Relaxed structures from a DFT study of Ta on Hf's site in HfZrO4 (Cmmm)

They can include metastable forms and reference structures, such as a clean host or a free molecule. Learned potentials proposed many of the starting structures, and made any amorphous part.

A periodic cell (Hf11O48TaZr12, charge -3), relaxed in HSE06:
72
Lattice="6.855 -6.8707 0 -6.855 -6.8707 0 0 0 -9.7154" pbc="T T T"
Hf -3.442 -10.192 -9.709
O 1.379 -10.19 -9.697
Hf 3.432 -10.213 -9.704
Hf -0.017 -6.952 -9.681
O -2.181 -6.866 -9.665
O 2.125 -6.863 -9.689
Ta -0.093 -13.42 -9.53
Zr -0.018 -10.634 -8.165
O -3.526 -8.911 -8.078
O 3.532 -8.905 -8.092
O -0.02 -8.235 -8.084
Zr -3.702 -6.744 -8.055
Zr 3.744 -6.745 -8.113
O -0.012 -5.545 -8.109
O -3.393 -4.69 -8.088
O 3.451 -4.699 -8.113
Zr -0.009 -3.416 -8.101
O 0.021 -1.327 -8.147
O 0.905 -12.498 -7.909
O -1.337 -10.435 -6.499
Hf -3.418 -10.232 -6.477
Hf 3.399 -10.213 -6.476
Hf 0.002 -6.925 -6.527
Hf 6.814 -6.873 -6.533
O -2.139 -6.827 -6.521
O 2.109 -6.842 -6.515
O -1.337 -3.419 -6.473
O 1.338 -3.444 -6.478
O 1.348 -10.277 -6.444
O -4.751 -7.09 -6.314
O 4.763 -6.972 -6.305
O 0.003 -12.426 -4.873
O -0.045 -8.219 -4.856
Zr 3.337 -6.843 -4.87
O -0.019 -5.563 -4.863
O -3.42 -4.747 -4.881
O 3.381 -4.741 -4.874
Zr -0.009 -3.466 -4.861
O -0.017 -1.379 -4.871
Zr 0.016 -10.346 -4.845
O -3.328 -8.985 -4.824
O 3.372 -8.968 -4.814
Zr -3.383 -6.854 -4.848
O 4.722 -6.838 -3.255
Hf -3.406 -10.325 -3.232
O -1.343 -10.346 -3.217
O 1.324 -10.342 -3.217
Hf 3.396 -10.323 -3.233
O -4.767 -6.85 -3.247
O -2.103 -6.853 -3.192
Hf -0.033 -6.88 -3.204
O 2.046 -6.855 -3.225
O -1.353 -3.467 -3.245
O 1.337 -3.462 -3.247
Hf -0.034 -0.092 -3.234
O -0.021 -12.45 -1.682
O -3.485 -8.951 -1.657
O 3.423 -8.962 -1.651
O -0.022 -1.361 -1.659
O -0.002 -8.216 -1.628
Zr -3.458 -6.841 -1.581
Zr 3.36 -6.847 -1.609
O -0.022 -5.557 -1.599
O -3.448 -4.736 -1.585
O 3.44 -4.736 -1.579
Zr -0.003 -3.387 -1.615
Zr -0.037 -10.43 -1.509
O 4.843 -6.939 -0.185
O -4.869 -6.851 -0.082
O -1.414 -10.071 -0.009
O -1.335 -3.425 -0.004
O 1.321 -3.434 -0.002

A periodic cell (Hf11O48TaZr12, charge -1), relaxed in HSE06:
72
Lattice="6.855 -6.8707 0 -6.855 -6.8707 0 0 0 -9.7154" pbc="T T T"
Ta 0.001 -13.455 -9.709
Hf -3.444 -10.258 -9.709
Hf 3.444 -10.259 -9.708
O -1.414 -10.087 -9.711
O 1.413 -10.092 -9.706
O -2.13 -6.872 -9.707
Hf 0.001 -6.906 -9.705
O 2.132 -6.872 -9.711
O -4.861 -6.748 -9.714
O 4.864 -6.746 -9.703
O -1.328 -3.456 -9.708
O 1.328 -3.454 -9.709
Zr -0.001 -10.433 -8.181
O -0.003 -1.299 -8.162
O -3.5 -8.941 -8.081
O 3.501 -8.941 -8.081
O 0.002 -8.214 -8.087
Zr -3.447 -6.844 -8.08
Zr 3.436 -6.845 -8.079
O 0.003 -5.55 -8.091
O -3.459 -4.744 -8.095
O 3.457 -4.744 -8.098
Zr -0.001 -3.402 -8.095
O 0.034 -12.446 -7.913
Hf -3.405 -10.284 -6.473
O -1.342 -10.325 -6.478
O 1.343 -10.317 -6.473
Hf 3.401 -10.282 -6.47
O -4.753 -6.895 -6.451
O -2.107 -6.857 -6.491
Hf -0.001 -6.932 -6.495
O 2.105 -6.86 -6.488
O 4.758 -6.883 -6.458
O -1.335 -3.444 -6.473
O 1.336 -3.442 -6.473
Hf -0.004 -0.132 -6.468
O 0.001 -12.482 -4.851
O -3.407 -8.961 -4.851
O 3.41 -8.96 -4.851
O -0.001 -8.231 -4.851
Zr 3.43 -6.853 -4.85
O 0.001 -5.588 -4.851
O -3.409 -4.754 -4.85
O 3.409 -4.754 -4.85
Zr 0 -3.528 -4.851
O 0.002 -1.418 -4.851
Zr 0.001 -10.385 -4.849
Zr -3.426 -6.853 -4.849
Hf -3.402 -10.282 -3.23
O -1.343 -10.318 -3.227
O 1.343 -10.321 -3.224
Hf 3.404 -10.283 -3.229
O -4.756 -6.887 -3.244
O -2.102 -6.86 -3.211
Hf 0.003 -6.934 -3.209
O 2.108 -6.857 -3.21
O 4.758 -6.894 -3.249
O -1.335 -3.441 -3.229
O 1.335 -3.443 -3.228
Hf 0.007 -0.135 -3.232
O -0.017 -12.446 -1.79
O -3.5 -8.94 -1.621
O 3.5 -8.941 -1.619
O 0.001 -8.212 -1.611
Zr -3.436 -6.844 -1.621
Zr 3.449 -6.844 -1.623
O -0.001 -5.552 -1.609
O -3.456 -4.744 -1.605
O 3.46 -4.745 -1.605
Zr 0.001 -3.404 -1.605
Zr -0.001 -10.434 -1.516
O 0.001 -1.299 -1.538

A periodic cell (Hf11O48TaZr12, charge +1), relaxed in DD-RSH-CAM:
72
Lattice="6.855 -6.8707 0 -6.855 -6.8707 0 0 0 -9.7154" pbc="T T T"
O 0.001 -12.457 -8.198
O 0.001 -1.29 -8.196
Zr 0.001 -10.279 -8.103
O -3.433 -8.977 -8.098
O 3.434 -8.977 -8.098
O 0.001 -8.198 -8.098
Zr -3.427 -6.872 -8.088
Zr 3.428 -6.872 -8.086
O 0.001 -5.546 -8.097
O -3.433 -4.768 -8.098
O 3.435 -4.768 -8.098
Zr 0.001 -3.457 -8.103
O -1.322 -10.329 -6.484
O 1.324 -10.329 -6.484
O -4.769 -6.872 -6.482
O -2.105 -6.872 -6.484
Hf 0 -6.871 -6.473
O 2.107 -6.872 -6.484
O 4.771 -6.872 -6.482
Hf -3.427 -3.437 -6.478
O -1.323 -3.415 -6.484
O 1.324 -3.416 -6.484
Hf 3.429 -3.437 -6.478
Hf 0.001 0 -6.472
O 0.001 -12.432 -4.858
Zr 0.001 -10.308 -4.857
O -3.418 -8.979 -4.858
O 3.419 -8.979 -4.858
O 0.001 -8.201 -4.858
Zr -3.433 -6.872 -4.858
Zr 3.434 -6.872 -4.857
O 0.001 -5.544 -4.858
O -3.417 -4.766 -4.858
O 3.419 -4.766 -4.858
Zr 0.001 -3.438 -4.858
O 0.001 -1.312 -4.858
O -1.323 -10.328 -3.232
O 1.324 -10.328 -3.232
O -4.77 -6.872 -3.234
O -2.105 -6.873 -3.232
Hf 0.001 -6.873 -3.243
O 2.106 -6.872 -3.232
O 4.771 -6.872 -3.234
Hf -3.427 -3.437 -3.238
O -1.323 -3.415 -3.233
O 1.325 -3.416 -3.233
Hf 3.428 -3.437 -3.237
Hf 0.001 -0.004 -3.238
Zr 0 -10.28 -1.613
O -3.433 -8.976 -1.618
O 3.434 -8.976 -1.618
O 0.001 -8.197 -1.618
Zr -3.427 -6.872 -1.629
Zr 3.43 -6.872 -1.628
O 0.001 -5.546 -1.619
O -3.432 -4.768 -1.618
O 3.434 -4.769 -1.618
Zr 0 -3.459 -1.613
O 0.001 -12.455 -1.519
O 0.001 -1.291 -1.523
Ta 0.001 -13.738 0
O -1.326 -10.292 0
O 1.328 -10.292 0
O -4.843 -6.873 0
O -2.116 -6.872 -0.001
Hf 0.001 -6.868 0
O 2.118 -6.872 -0.001
O 4.844 -6.873 0
O -1.326 -3.452 -0.001
O 1.328 -3.452 -0.001
Hf -3.427 -3.438 -0.001
Hf 3.428 -3.437 -0.001

A periodic cell (Hf11O48TaZr12, net moment 1 μB), relaxed in DD-RSH-CAM:
72
Lattice="6.855 -6.8707 0 -6.855 -6.8707 0 0 0 -9.7154" pbc="T T T"
Ta 0.001 -13.737 -9.708
Hf -3.426 -10.301 -9.708
O -1.331 -10.293 -9.708
O 1.333 -10.293 -9.709
Hf 3.428 -10.301 -9.708
O -4.839 -6.865 -9.709
O -2.12 -6.865 -9.708
Hf 0.001 -6.866 -9.708
O 2.122 -6.865 -9.709
O 4.84 -6.865 -9.708
O -1.331 -3.44 -9.708
O 1.333 -3.44 -9.709
O 0.002 -12.41 -8.084
Zr 0.001 -10.313 -8.094
O -3.439 -8.971 -8.092
O 3.44 -8.971 -8.092
O 0.001 -8.193 -8.092
Zr -3.436 -6.866 -8.082
Zr 3.436 -6.866 -8.082
O 0.001 -5.539 -8.092
O -3.439 -4.761 -8.091
O 3.44 -4.761 -8.091
Zr 0 -3.42 -8.094
O 0.002 -1.322 -8.085
Hf 0 -13.738 -6.485
Hf -3.427 -10.3 -6.471
O -1.329 -10.299 -6.471
O 1.331 -10.299 -6.47
Hf 3.427 -10.299 -6.471
O -4.756 -6.866 -6.467
O -2.107 -6.866 -6.48
Hf 0 -6.868 -6.474
O 2.107 -6.865 -6.48
O 4.757 -6.865 -6.468
O -1.329 -3.433 -6.471
O 1.331 -3.433 -6.47
O 0.001 -12.409 -4.85
O -3.427 -8.974 -4.851
O 3.429 -8.974 -4.85
O 0.001 -8.188 -4.851
Zr 3.433 -6.866 -4.85
O 0.001 -5.543 -4.851
O -3.427 -4.758 -4.851
O 3.428 -4.758 -4.85
O 0.001 -1.322 -4.851
Zr 0.001 -10.31 -4.85
Zr -3.431 -6.865 -4.85
Zr 0 -3.424 -4.85
Hf 0.002 -13.738 -3.216
Hf -3.426 -10.299 -3.23
O -1.33 -10.299 -3.231
O 1.331 -10.299 -3.23
Hf 3.428 -10.3 -3.23
O -4.756 -6.866 -3.233
O -2.106 -6.866 -3.221
Hf 0.001 -6.868 -3.227
O 2.108 -6.865 -3.221
O 4.758 -6.866 -3.234
O -1.33 -3.433 -3.23
O 1.332 -3.433 -3.23
O -0.001 -12.41 -1.617
Zr 0.002 -10.313 -1.607
O -3.439 -8.97 -1.609
O 3.441 -8.971 -1.609
O 0 -8.192 -1.609
Zr -3.435 -6.865 -1.62
Zr 3.438 -6.866 -1.619
O 0.001 -5.539 -1.609
O -3.439 -4.761 -1.609
O 3.441 -4.761 -1.61
Zr 0.001 -3.42 -1.608
O -0.001 -1.322 -1.616

A periodic cell (Hf11O48TaZr12, charge -1, net moment 2 μB), relaxed in DD-RSH-CAM:
72
Lattice="6.855 -6.8707 0 -6.855 -6.8707 0 0 0 -9.7154" pbc="T T T"
O -4.748 -6.872 -9.712
Zr -0.004 -10.334 -8.099
O -3.43 -8.984 -8.094
O 3.433 -8.984 -8.095
O 0.001 -8.198 -8.097
Zr -3.444 -6.872 -8.107
Zr 3.443 -6.872 -8.102
O 0.001 -5.545 -8.098
O -3.43 -4.76 -8.094
O 3.434 -4.76 -8.095
Zr -0.004 -3.41 -8.099
O 0.003 -12.39 -8.033
O 0.003 -1.351 -8.036
O -1.332 -10.294 -6.473
O 1.335 -10.293 -6.473
O -4.746 -6.872 -6.474
O -2.097 -6.872 -6.479
Hf 0 -6.872 -6.484
O 2.101 -6.872 -6.48
O 4.747 -6.872 -6.474
O 1.335 -3.45 -6.474
Hf -3.43 -3.437 -6.477
O -1.333 -3.448 -6.475
Hf 3.425 -3.436 -6.477
Hf 0 0 -6.494
O 0.001 -12.403 -4.858
Zr 0.001 -10.317 -4.857
O -3.431 -8.98 -4.858
O 3.433 -8.98 -4.858
O 0.001 -8.196 -4.858
Zr -3.42 -6.872 -4.862
Zr 3.421 -6.872 -4.853
O 0.001 -5.548 -4.858
O -3.431 -4.764 -4.859
O 3.433 -4.764 -4.858
Zr 0.001 -3.427 -4.859
O 0.001 -1.341 -4.859
Hf -3.424 -10.308 -3.239
O -1.334 -10.294 -3.242
O 1.335 -10.296 -3.241
O -4.746 -6.872 -3.242
O -2.099 -6.873 -3.236
Hf 0.001 -6.872 -3.232
O 2.098 -6.872 -3.237
O 4.748 -6.872 -3.242
O -1.333 -3.451 -3.244
Hf -3.423 -3.436 -3.239
O 1.334 -3.45 -3.243
Hf 0.002 -0.002 -3.222
O -0.001 -12.393 -1.68
O -0.001 -1.355 -1.684
Zr 0.005 -10.334 -1.617
O -3.432 -8.984 -1.621
O 3.431 -8.985 -1.622
O 0.001 -8.199 -1.619
Zr -3.442 -6.872 -1.614
Zr 3.446 -6.872 -1.609
O 0.001 -5.546 -1.619
O -3.432 -4.76 -1.621
O 3.432 -4.76 -1.622
Zr 0.005 -3.41 -1.617
O -1.333 -10.299 0
O 1.335 -10.299 -0.001
O -2.1 -6.872 0
Hf 0.001 -6.872 0
O 2.102 -6.872 -0.001
O 4.75 -6.872 -0.004
Hf -3.427 -3.437 0
O -1.333 -3.445 0
O 1.335 -3.446 -0.001
Hf 3.428 -3.437 -0.001
Ta 0.001 -0.001 0

A periodic cell (Hf11O48TaZr12, charge -2, net moment 1 μB), relaxed in DD-RSH-CAM:
72
Lattice="6.855 -6.8707 0 -6.855 -6.8707 0 0 0 -9.7154" pbc="T T T"
Ta -0.003 -13.45 -9.708
Hf -3.449 -10.257 -9.709
Hf 3.442 -10.257 -9.708
O -1.435 -10.067 -9.71
O 1.427 -10.067 -9.706
O -2.118 -6.878 -9.709
Hf -0.003 -6.91 -9.708
O 2.11 -6.878 -9.708
O -4.769 -6.761 -9.707
O 4.762 -6.761 -9.709
O -1.323 -3.441 -9.709
O 1.315 -3.441 -9.708
Zr -0.005 -10.436 -8.209
O -3.497 -8.951 -8.074
O 3.492 -8.95 -8.073
O -0.005 -8.199 -8.086
Zr -3.452 -6.845 -8.097
Zr 3.443 -6.845 -8.094
O -0.004 -5.551 -8.091
O -3.445 -4.738 -8.093
O 3.44 -4.739 -8.093
Zr -0.005 -3.398 -8.093
O -0.004 -1.315 -8.119
O 0.002 -12.456 -7.909
Hf -3.402 -10.289 -6.472
O -1.35 -10.331 -6.463
O 1.343 -10.33 -6.463
Hf 3.393 -10.289 -6.471
O -4.751 -6.888 -6.452
O -2.105 -6.86 -6.48
Hf -0.005 -6.926 -6.495
O 2.098 -6.862 -6.482
O 4.744 -6.886 -6.454
O -1.333 -3.448 -6.47
O 1.326 -3.448 -6.47
Hf -0.004 -0.118 -6.462
O -0.004 -12.475 -4.851
Zr -0.004 -10.381 -4.85
O -3.419 -8.966 -4.851
O 3.412 -8.966 -4.85
O -0.004 -8.226 -4.851
Zr -3.417 -6.857 -4.851
O -0.003 -5.582 -4.851
O -3.407 -4.756 -4.851
O 3.4 -4.755 -4.85
Zr -0.004 -3.526 -4.851
O -0.004 -1.415 -4.851
Zr 3.41 -6.857 -4.849
Hf -3.401 -10.288 -3.23
O -1.35 -10.33 -3.238
O 1.343 -10.331 -3.238
Hf 3.395 -10.289 -3.23
O -4.751 -6.886 -3.247
O -2.105 -6.861 -3.219
Hf -0.003 -6.928 -3.207
O 2.097 -6.86 -3.221
O 4.743 -6.888 -3.249
O -1.333 -3.447 -3.231
O 1.326 -3.448 -3.232
Hf -0.003 -0.12 -3.236
O -0.009 -12.456 -1.793
O -3.499 -8.95 -1.628
O 3.49 -8.951 -1.628
O -0.003 -8.199 -1.615
Zr -3.45 -6.845 -1.608
Zr 3.445 -6.845 -1.603
O -0.004 -5.55 -1.611
O -3.447 -4.738 -1.608
O 3.438 -4.738 -1.609
Zr -0.002 -3.401 -1.608
O -0.003 -1.315 -1.581
Zr -0.003 -10.436 -1.492

A periodic cell (Hf11O48TaZr12, charge -3), relaxed in DD-RSH-CAM:
72
Lattice="6.855 -6.8707 0 -6.855 -6.8707 0 0 0 -9.7154" pbc="T T T"
Hf -3.443 -10.197 -9.712
O 1.368 -10.211 -9.703
Hf 3.433 -10.22 -9.704
O -2.184 -6.863 -9.669
Hf -0.015 -6.94 -9.68
O 2.129 -6.861 -9.697
Ta -0.094 -13.42 -9.528
Zr -0.016 -10.639 -8.166
O -3.523 -8.922 -8.078
O 3.529 -8.915 -8.092
O -0.017 -8.217 -8.092
Zr -3.693 -6.749 -8.052
Zr 3.745 -6.748 -8.111
O -0.01 -5.539 -8.106
O -3.404 -4.694 -8.086
O 3.451 -4.701 -8.113
Zr -0.005 -3.41 -8.101
O 0.027 -1.326 -8.128
O 0.88 -12.5 -7.894
O -1.333 -10.43 -6.502
Hf -3.419 -10.241 -6.477
Hf 3.402 -10.221 -6.473
Hf 0.004 -6.923 -6.529
Hf 6.814 -6.878 -6.517
O -2.139 -6.829 -6.513
O 2.111 -6.843 -6.504
O -1.33 -3.421 -6.472
O 1.334 -3.446 -6.476
O 1.349 -10.283 -6.444
O -4.739 -7.074 -6.316
O 4.758 -6.971 -6.3
O -0.002 -12.42 -4.867
Zr 0.016 -10.342 -4.855
O -0.041 -8.213 -4.859
Zr 3.335 -6.846 -4.868
O -0.019 -5.564 -4.862
O -3.416 -4.747 -4.874
O 3.386 -4.741 -4.87
Zr -0.009 -3.465 -4.858
O -0.016 -1.381 -4.858
O -3.34 -8.988 -4.83
O 3.377 -8.974 -4.817
Zr -3.381 -6.856 -4.847
O 4.716 -6.843 -3.254
Hf -3.41 -10.321 -3.234
O -1.341 -10.337 -3.225
O 1.32 -10.337 -3.225
Hf 3.397 -10.32 -3.232
O -4.762 -6.85 -3.246
O -2.107 -6.856 -3.192
Hf -0.034 -6.879 -3.205
O 2.05 -6.857 -3.224
O -1.348 -3.469 -3.244
O 1.333 -3.463 -3.246
Hf -0.034 -0.081 -3.234
O -0.024 -12.438 -1.687
O -3.483 -8.953 -1.653
O -0.021 -1.365 -1.68
O 3.421 -8.968 -1.645
O -0.004 -8.206 -1.622
Zr -3.459 -6.842 -1.582
Zr 3.358 -6.849 -1.611
O -0.022 -5.556 -1.603
O -3.446 -4.736 -1.589
O 3.437 -4.734 -1.587
Zr -0.003 -3.383 -1.615
Zr -0.038 -10.42 -1.528
O 4.835 -6.937 -0.185
O -4.853 -6.846 -0.073
O -1.409 -10.086 -0.022
O -1.331 -3.423 -0.002
O 1.316 -3.431 -0.002

A periodic cell (Hf11O48TaZr12, charge -1), relaxed in DD-RSH-CAM:
72
Lattice="6.855 -6.8707 0 -6.855 -6.8707 0 0 0 -9.7154" pbc="T T T"
Ta 0.001 -13.461 -9.709
Hf -3.443 -10.26 -9.709
Hf 3.444 -10.261 -9.708
O -1.41 -10.108 -9.71
O 1.41 -10.113 -9.707
O -2.14 -6.872 -9.707
Hf 0 -6.908 -9.709
O 2.141 -6.872 -9.709
O -4.857 -6.755 -9.711
O 4.86 -6.754 -9.705
O -1.322 -3.447 -9.708
O 1.323 -3.446 -9.709
Zr 0 -10.436 -8.181
O -3.494 -8.945 -8.082
O 3.494 -8.945 -8.081
O 0.002 -8.206 -8.088
Zr -3.445 -6.844 -8.075
Zr 3.438 -6.845 -8.077
O 0.002 -5.554 -8.095
O -3.456 -4.743 -8.095
O 3.455 -4.743 -8.096
Zr -0.001 -3.402 -8.094
O -0.002 -1.299 -8.141
O 0.024 -12.444 -7.907
Hf -3.405 -10.286 -6.471
O -1.337 -10.323 -6.478
O 1.34 -10.317 -6.473
Hf 3.403 -10.286 -6.47
O -4.749 -6.893 -6.451
O -2.109 -6.859 -6.49
Hf 0 -6.924 -6.495
O 2.111 -6.862 -6.489
O 4.751 -6.885 -6.455
O -1.331 -3.442 -6.472
O 1.332 -3.441 -6.472
Hf -0.003 -0.121 -6.461
O 0.001 -12.47 -4.851
O -3.406 -8.965 -4.851
O 3.409 -8.965 -4.851
Zr -3.424 -6.855 -4.852
O 3.411 -4.753 -4.851
Zr 0 -3.523 -4.851
O 0.001 -1.413 -4.851
Zr 0.001 -10.377 -4.849
O 0 -8.221 -4.85
Zr 3.427 -6.854 -4.849
O 0.001 -5.584 -4.85
O -3.411 -4.753 -4.85
Hf -3.403 -10.286 -3.231
O -1.339 -10.319 -3.227
O 1.339 -10.321 -3.225
Hf 3.405 -10.286 -3.23
O -4.749 -6.888 -3.247
O -2.108 -6.861 -3.212
Hf 0.002 -6.926 -3.205
O 2.111 -6.86 -3.211
O 4.751 -6.892 -3.249
O -1.331 -3.441 -3.229
O 1.332 -3.442 -3.229
Hf 0.005 -0.123 -3.24
O -0.011 -12.445 -1.795
O -3.493 -8.945 -1.621
O 3.494 -8.945 -1.619
O 0 -8.207 -1.613
Zr -3.437 -6.845 -1.624
Zr 3.445 -6.844 -1.626
O -0.001 -5.552 -1.606
O -3.454 -4.743 -1.606
O 3.458 -4.743 -1.606
Zr 0.001 -3.404 -1.607
O 0.001 -1.299 -1.56
Zr -0.001 -10.437 -1.517
